Crystal record: Al2TaC3 (P-3m1)

Al2TaC3 was modelled from Zr2TaC3 (P-3m1; itself made from ZrC by substitution) by replacing Zr by Al.

Method
PBEsol: plane-wave DFT (our DFT code), gave the structure
HSE06: hybrid DFT (our DFT code), relaxed for itself
PET-OMat-S: machine-learned potential, relaxed for itself
r2SCAN: meta-GGA DFT (VASP), relaxed for itself

Computing times, on virtual CPUs of a shared AMD EPYC server
Method | k-points | One run
PBEsol (our DFT code) | 14×14×5 | 17 s on 1 CPU
r2SCAN (VASP) | 14×14×5 | not given
MS0 (VASP) | 14×14×5 | not given
HSE06 (our DFT code) | 11×11×4 | 34 s on 2 CPUs
PET-OMat-S | n/a | under 1 s on 1 CPU
One run is the wall time to compute the 6-atom cell from scratch, at fixed geometry with those k-points, plus any analysis of its bands, orbitals and charges, which differs between methods.

The formation energy's elemental references include diamond-cubic C. HSE06 tends to make a metal's bands too wide and its moments too large, so a GGA is often nearer to measurement. The density of states is a broadened average over interpolated bands, and can be 20% or more from the value at the Fermi level itself.

Properties
Property | PBEsol | HSE06 | PET-OMat-S | r2SCAN
Formation energy (eV/atom) | 0.054 | 0.056 | 0.064 | −0.041
Volume per atom (Å³) | 10.17 | 10.22 | 10.38 | 10.26
Bulk modulus (GPa) | 230 | 236 | 213 | 232
Density of states at E_F (states/eV per atom) | 0.30 | 0.20 | n/a | 0.28
Shear modulus (GPa) | 115 | 118 | 111 | 118
Debye temperature from elasticity (K) | 604 | 612 | 596 | 614
Highest phonon at Γ (cm⁻¹) | 667 | 707 | 666 | 683

It has no band gap in PBEsol, and the states at the Fermi level are mainly C p. It has none in HSE06 either. RPA@r2SCAN in the program VASP has no result, as it didn't converge within the allowed steps.

Stability
At 0 K, PBEsol finds no imaginary vibration at the zone centre. In PBEsol it is unstable against its elements.

Structure
The crystal is trigonal (P-3m1). Its primitive cell in extended XYZ format, in Å:
6
Lattice="3.0655 0 0 -1.5327 2.6548 0 0 0 7.4996" pbc="T T T"
C 1.533 0.885 5.011
C 0 1.77 2.489
C 0 0 0
Al 0 1.77 6.306
Al 1.533 0.885 1.193
Ta 0 0 3.75